Relaxed structures: RuCuAl4

Films of RuCuAl4 with (100) faces were cut to different thicknesses. Each has the bulk's composition, and bare surfaces. The in-plane lattice was held at the bulk's, and all atoms relaxed.

The (100) surface of RuCuAl4 (I422), 6.0 Å film, relaxed in PBE (Quantum ESPRESSO):
12
Lattice="5.9908 0 0 0 5.1662 0 0 0 18.0842" pbc="T T F"
Al 5.031 1.043 6.673
Al 0.959 4.124 6.673
Cu 2.995 2.583 7.352
Ru 2.995 0 7.664
Al 1.074 1.309 8.565
Al 4.917 3.857 8.565
Al 4.069 1.274 9.519
Al 1.922 3.892 9.519
Ru 0 2.583 10.42
Cu 0 0 10.732
Al 2.036 1.54 11.411
Al 3.955 3.626 11.411

The (100) surface of RuCuAl4 (I422), 9.0 Å film, relaxed in PBE (Quantum ESPRESSO):
18
Lattice="5.9908 0 0 0 5.1662 0 0 0 21.0805" pbc="T T F"
Al 5.061 1.201 6.836
Al 0.93 3.965 6.836
Cu 2.995 2.583 7.388
Ru 2.995 0 7.565
Al 1.174 1.311 8.651
Al 4.817 3.855 8.651
Al 3.968 1.261 9.56
Al 2.023 3.905 9.56
Cu 0 0 10.54
Ru 0 2.583 10.54
Al 2.023 1.261 11.52
Al 3.968 3.905 11.52
Al 4.817 1.311 12.429
Al 1.174 3.855 12.429
Ru 2.995 0 13.515
Cu 2.995 2.583 13.692
Al 0.93 1.201 14.244
Al 5.061 3.965 14.244

The (100) surface of RuCuAl4 (I422), 12.0 Å film, relaxed in PBE (Quantum ESPRESSO):
24
Lattice="5.9908 0 0 0 5.1662 0 0 0 24.0768" pbc="T T F"
Al 5.056 1.258 6.901
Al 0.935 3.908 6.901
Cu 2.995 2.583 7.425
Ru 2.995 0 7.632
Al 1.185 1.311 8.644
Al 4.806 3.856 8.644
Al 3.95 1.246 9.621
Al 2.041 3.92 9.621
Cu 0 0 10.528
Ru 0 2.583 10.455
Al 1.957 1.27 11.6
Al 4.034 3.897 11.6
Al 4.952 1.314 12.476
Al 1.038 3.853 12.476
Cu 2.995 2.583 13.549
Ru 2.995 0 13.622
Al 0.955 1.337 14.455
Al 5.036 3.829 14.455
Al 4.18 1.273 15.433
Al 1.811 3.894 15.433
Ru 0 2.583 16.445
Cu 0 0 16.652
Al 2.061 1.325 17.176
Al 3.93 3.842 17.176
